Relaxed structures: In4Ga2As3Sb3

Shear strain was applied to In4Ga2As3Sb3 between [100] and [010]. The strain is the decrease of the right angle between them, in hundredths of a radian. Indices refer to the conventional cell of the ordered crystal (Amm2). Only the atoms relaxed in the strained cells.

In4Ga2As3Sb3 (Amm2), unstable to distortion according to a learned potential, relaxed in PBE (SIESTA):
{"group": "Amm2", "cell": {"a": 16.974, "b": 5.694, "c": 6.498}, "sites": [["As", "2b", 0.5, 0, 0.5445], ["As", "4c", 0.3362, 0, 0.8775], ["Ga", "2a", 0, 0, 0.943], ["Ga", "2b", 0.5, 0, 0.952], ["In", "4c", 0.1446, 0, 0.6608], ["In", "4c", 0.3404, 0, 0.438], ["Sb", "2a", 0, 0, 0.3761], ["Sb", "4c", 0.2007, 0, 0.1159]]}

In4Ga2As3Sb3 (Amm2), +2.25% shear strain between [100] and [010], relaxed in PBEsol (VASP):
{"group": "C2", "cell": {"a": 5.581, "b": 6.288, "c": 16.37, "beta": 91.29}, "sites": [["As", "2b", 0, 0.4429, 0.5], ["As", "4c", 0.0006, 0.1189, 0.6634], ["Ga", "2a", 0, 0.0719, 0], ["Ga", "2b", 0, 0.029, 0.5], ["In", "4c", 0.0006, 0.5642, 0.6602], ["In", "4c", 0.0055, 0.3458, 0.8556], ["Sb", "2a", 0, 0.639, 0], ["Sb", "4c", 0.0025, 0.8797, 0.8026]]}

In4Ga2As3Sb3 (Amm2), +2.25% shear strain between [100] and [010], relaxed in PBE (SIESTA):
{"group": "C2", "cell": {"a": 5.695, "b": 6.498, "c": 16.973, "beta": 91.29}, "sites": [["As", "2b", 0, 0.4552, 0.5], ["As", "4c", 0.0007, 0.1227, 0.6638], ["Ga", "2a", 0, 0.0571, 0], ["Ga", "2b", 0, 0.0478, 0.5], ["In", "4c", 0.0007, 0.5621, 0.6595], ["In", "4c", 0.0058, 0.339, 0.8554], ["Sb", "2a", 0, 0.6239, 0], ["Sb", "4c", 0.0031, 0.8842, 0.7992]]}

In4Ga2As3Sb3 (Amm2), +4.5% shear strain between [100] and [010], relaxed in PBEsol (VASP):
{"group": "C2", "cell": {"a": 5.582, "b": 6.288, "c": 16.374, "beta": 92.58}, "sites": [["As", "2b", 0, 0.4413, 0.5], ["As", "4c", 0.0009, 0.1188, 0.6632], ["Ga", "2a", 0, 0.0724, 0], ["Ga", "2b", 0, 0.0277, 0.5], ["In", "4c", 0.0009, 0.5642, 0.6601], ["In", "4c", 0.0101, 0.3465, 0.8555], ["Sb", "2a", 0, 0.6394, 0], ["Sb", "4c", 0.0043, 0.8801, 0.8025]]}

In4Ga2As3Sb3 (Amm2), +4.5% shear strain between [100] and [010], relaxed in PBE (SIESTA):
{"group": "C2", "cell": {"a": 5.696, "b": 6.498, "c": 16.976, "beta": 92.58}, "sites": [["As", "2b", 0, 0.4542, 0.5], ["As", "4c", 0.0019, 0.1226, 0.6635], ["Ga", "2a", 0, 0.0575, 0], ["Ga", "2b", 0, 0.047, 0.5], ["In", "4c", 0.002, 0.562, 0.6595], ["In", "4c", 0.0119, 0.3393, 0.8555], ["Sb", "2a", 0, 0.6244, 0], ["Sb", "4c", 0.0064, 0.8846, 0.7991]]}

In4Ga2As3Sb3 (Amm2), +6.75% shear strain between [100] and [010], relaxed in PBEsol (VASP):
{"group": "C2", "cell": {"a": 5.583, "b": 6.288, "c": 16.379, "beta": 93.87}, "sites": [["As", "2b", 0, 0.4394, 0.5], ["As", "4c", 0.0011, 0.1185, 0.6629], ["Ga", "2a", 0, 0.0732, 0], ["Ga", "2b", 0, 0.0262, 0.5], ["In", "4c", 0.0011, 0.5641, 0.66], ["In", "4c", 0.0152, 0.3473, 0.8555], ["Sb", "2a", 0, 0.6399, 0], ["Sb", "4c", 0.0066, 0.8807, 0.8024]]}

In4Ga2As3Sb3 (Amm2), +6.75% shear strain between [100] and [010], relaxed in PBE (SIESTA):
{"group": "C2", "cell": {"a": 5.698, "b": 6.498, "c": 16.982, "beta": 93.87}, "sites": [["As", "2b", 0, 0.4532, 0.5], ["As", "4c", 0.0031, 0.1224, 0.6633], ["Ga", "2a", 0, 0.0582, 0], ["Ga", "2b", 0, 0.0465, 0.5], ["In", "4c", 0.0034, 0.5618, 0.6595], ["In", "4c", 0.0188, 0.3397, 0.8557], ["Sb", "2a", 0, 0.6252, 0], ["Sb", "4c", 0.0103, 0.8846, 0.7988]]}
